Relaxed structures: Cu2O

Films of Cu2O with (111) faces were cut to different thicknesses. Each has the bulk's composition, and bare surfaces. The in-plane lattice was held at the bulk's, and all atoms relaxed.

The (111) surface of Cu2O (Pn-3m), 9.7 Å film, relaxed in PBEsol (Quantum ESPRESSO):
24
Lattice="5.9749 0 0 -2.9875 5.1744 0 0 0 21.531" pbc="T T F"
O 2.987 1.725 6.431
Cu 0 3.45 7.135
Cu 1.554 0.897 7.153
Cu 4.421 0.897 7.153
Cu 2.987 3.38 7.153
O 0 0 7.597
O 0 3.45 9.002
Cu 0 0 9.443
Cu 2.987 0.004 9.612
Cu 1.497 2.585 9.612
Cu 4.478 2.585 9.612
O 2.987 1.725 10.248
O 0 0 11.283
Cu 0 1.721 11.919
Cu -1.497 4.314 11.919
Cu 1.497 4.314 11.919
Cu 2.987 1.725 12.088
O 0 3.45 12.529
O 2.987 1.725 13.934
Cu 1.434 0.828 14.378
Cu 4.541 0.828 14.378
Cu 0 3.45 14.396
Cu 2.987 3.519 14.378
O 0 0 15.1
